Computed properties of Na2BaSrSb2 (P-4m2)

This crystal was derived from NaSrAs (F-43m) by replacing 50% of the Sr by Ba in an ordered pattern, then replacing As by Sb.

We optimised the atoms and lattice with plane-wave HSE06 in our DFT code, keeping the symmetry. For comparison we relaxed it with r2SCAN (our DFT code) and the machine-learned potential PET-OMAD-S.

Computing times, on virtual CPUs of a shared AMD EPYC server
Method | k-points | One run
HSE06 (our DFT code) | 5×5×4 | 79 s on 2 CPUs
r2SCAN (our DFT code) | 5×5×4 | 52 s on 1 CPU
r2SCAN+D3(BJ) (our DFT code) | 5×5×4 | 26 s on 1 CPU
HISS (our DFT code) | 3×3×2 | 51 s on 1 CPU
PET-OMAD-S | n/a | under 1 s on 1 CPU
One run is the wall time to compute the 6-atom cell from scratch, at fixed geometry with those k-points, plus any analysis of its bands, orbitals and charges, which differs between methods. Semilocal runs correct the energies, forces and stresses of HISS (our DFT code) for a coarse k-mesh, and a single run's time leaves them out.

Spin-orbit coupling is left out of the properties listed below, though the crystal holds Sb.

The crystal is tetragonal (P-4m2). Its primitive cell in extended XYZ format, in Å:
6
Lattice="0 -3.8874 3.8874 0 -3.8874 -3.8874 7.774 0 0" pbc="T T T"
Na 0 0 0
Na 3.887 -3.887 0
Sb 5.908 -1.944 -1.944
Sb 1.866 -1.944 1.944
Ba 3.887 0 0
Sr 0 -3.887 0

Band gap (eV): HSE06 gives 1.80, r2SCAN gives 1.64
Formation energy (eV/atom): HSE06 gives −0.915, r2SCAN gives −0.981, PET-OMAD-S gives −0.778
Volume per atom (Å³): HSE06 gives 39.16, r2SCAN gives 39.25, PET-OMAD-S gives 38.02
Bulk modulus (GPa): PET-OMAD-S gives 24
Harmonic-mean electron mass (m_e): r2SCAN gives 0.214

In HSE06 the gap is indirect. r2SCAN+D3(BJ) in our DFT code disagrees on the harmonic-mean electron mass, giving 0.353 m_e. N12 typically makes a semiconductor's gap 0.9 eV too narrow. N12 in the program VASP disagrees on the band gap, giving 1.05 eV.

At 0 K, HSE06 finds no imaginary vibration at the zone centre.